Relaxed structures: GaAlO3

In GaAlO3, every Ga atom was replaced by Sc or In. Each began in the structure of GaAlO3, and the atoms and the lattice relaxed within its symmetry.

ScAlO3 (C2/m), unstable to distortion according to a learned potential, relaxed in LDA (VASP):
{"group": "C2/m", "cell": {"a": 10.858, "b": 2.964, "c": 6.497, "beta": 105.01}, "sites": [["Al", "4i", 0.1592, 0.5, 0.3442], ["O", "4i", 0.0071, 0.5, 0.7864], ["O", "4i", 0.1601, 0, 0.5229], ["O", "4i", 0.2102, 0, 0.1568], ["Sc", "4i", 0.1288, 0, 0.8269]]}

ScAlO3 (C2/m), held on the lattice of GaAlO3, relaxed in LDA (VASP):
{"group": "C2/m", "cell": {"a": 11.913, "b": 2.939, "c": 5.683, "beta": 104.19}, "sites": [["Al", "4i", 0.1672, 0.5, 0.3241], ["O", "4i", 0.0092, 0.5, 0.2402], ["O", "4i", 0.1713, 0, 0.5384], ["O", "4i", 0.1917, 0, 0.135], ["Sc", "4i", 0.0985, 0, 0.8074]]}
